Relaxed structures: Al3In

One point defect at a time was put into strained Al3In: Al vacancy; In-on-Al antisite; H interstitial. The perfect cell has 36 atoms. Its lattice was held, and the atoms relaxed.

Al3In (R-3m), under -1.5% of biaxial strain in the (111) plane, relaxed in PBE:
{"group": "R-3m", "cell": {"a": 5.923, "c": 7.462}, "sites": [["Al", "9e", 0, 0.5, 0], ["In", "3a", 0, 0, 0]]}

A neutral Al vacancy in Al3In (R-3m), under -1.5% of biaxial strain in the (111) plane, 36-atom cell, relaxed in PBE:
{"group": "P-1", "cell": {"a": 9.527, "b": 9.527, "c": 9.527, "alpha": 65.15, "beta": 65.15, "gamma": 65.15}, "sites": [["Al", "1b", 0, 0, 0.5], ["Al", "1h", 0.5, 0.5, 0.5], ["Al", "2i", 0.053, 0.2229, 0.8881], ["Al", "2i", 0.0576, 0.73, 0.3884], ["Al", "2i", 0.1196, 0.437, 0.2718], ["Al", "2i", 0.1619, 0.1669, 0.1637], ["Al", "2i", 0.172, 0.6699, 0.6584], ["Al", "2i", 0.2138, 0.8925, 0.0576], ["Al", "2i", 0.281, 0.1088, 0.4435], ["Al", "2i", 0.2875, 0.6035, 0.9475], ["Al", "2i", 0.328, 0.3389, 0.8295], ["Al", "2i", 0.3829, 0.0631, 0.7187], ["Al", "2i", 0.388, 0.5486, 0.2188], ["Al", "2i", 0.4506, 0.7736, 0.6097], ["In", "1c", 0, 0.5, 0], ["In", "2i", 0.119, 0.9368, 0.7769], ["In", "2i", 0.2116, 0.3948, 0.5545], ["In", "2i", 0.3463, 0.8419, 0.3107], ["In", "2i", 0.4527, 0.2502, 0.1008]]}

A neutral In-on-Al antisite in Al3In (R-3m), under -1.5% of biaxial strain in the (111) plane, 36-atom cell, relaxed in PBE:
36
Lattice="-2.9616 5.1296 -7.4623 2.9616 5.1296 7.4623 5.9231 0 -7.4623" pbc="T T T"
Al 1.601 5.919 -10.049
Al 2.94 3.322 -9.822
Al 4.525 6.034 -9.832
Al 0.022 5.227 -7.59
Al 1.36 2.631 -7.363
Al 4.409 2.57 -7.441
In 2.949 5.142 -7.445
Al 5.917 5.103 -7.425
Al 4.415 7.723 -7.437
In 2.962 1.71 -4.975
Al 5.909 1.796 -5.037
In -1.481 4.275 -4.975
Al 4.443 4.275 -4.971
Al 2.962 6.839 -4.975
In 5.892 6.806 -4.977
In 0.032 6.872 -4.973
Al 4.354 9.39 -5.036
Al 1.569 4.289 -4.913
Al 1.514 0.85 -2.508
Al 2.99 3.361 -2.457
In 5.931 3.409 -2.491
Al 1.508 5.956 -2.513
Al 4.42 5.955 -2.493
Al 7.39 5.982 -2.507
In 2.974 8.537 -2.504
Al 0.006 8.576 -2.525
In 0.025 3.398 -2.418
Al 1.398 7.645 -0.118
Al 1.495 2.567 0.02
Al 4.464 2.594 0.005
In 2.954 5.141 0.003
Al 5.895 5.188 -0.031
Al 1.481 4.275 2.487
Al 4.442 4.274 2.483
Al 2.976 6.753 2.549
In 2.937 5.151 7.393

A neutral H interstitial in Al3In (R-3m), under -1.5% of biaxial strain in the (111) plane, 36-atom cell, relaxed in PBE:
37
Lattice="-2.9616 5.1296 -7.4623 2.9616 5.1296 7.4623 5.9231 0 -7.4623" pbc="T T T"
H 3.814 4.653 -10.914
Al 1.46 5.998 -9.989
Al 2.951 3.329 -9.856
Al 4.536 6.048 -9.837
Al 4.43 2.576 -7.47
In 2.942 5.135 -7.5
Al -0.012 5.179 -7.541
Al 1.379 2.61 -7.409
Al 5.91 5.135 -7.443
Al 4.379 7.744 -7.431
Al -1.387 4.214 -5.163
In 2.913 1.737 -5.003
Al 5.883 1.722 -5.021
Al 1.485 4.306 -4.972
Al 4.466 4.278 -5.015
In -0.071 6.835 -4.967
Al 2.911 6.817 -5
In 5.879 6.904 -4.979
Al 4.41 9.444 -5.027
Al 1.496 0.823 -2.527
In 0.087 3.372 -2.462
Al 3 3.414 -2.499
In 5.954 3.397 -2.504
Al 4.419 5.936 -2.524
Al 1.473 5.978 -2.525
Al 7.378 6.005 -2.51
In 2.998 8.523 -2.52
Al 0.02 8.597 -2.536
Al 1.402 7.659 -0.103
Al 1.466 2.589 0.018
Al 4.408 2.575 0.001
In 2.959 5.142 -0.009
Al 5.91 5.191 -0.049
Al 4.458 4.245 2.461
Al 1.473 4.327 2.481
Al 2.928 6.825 2.503
In 2.955 5.143 7.413
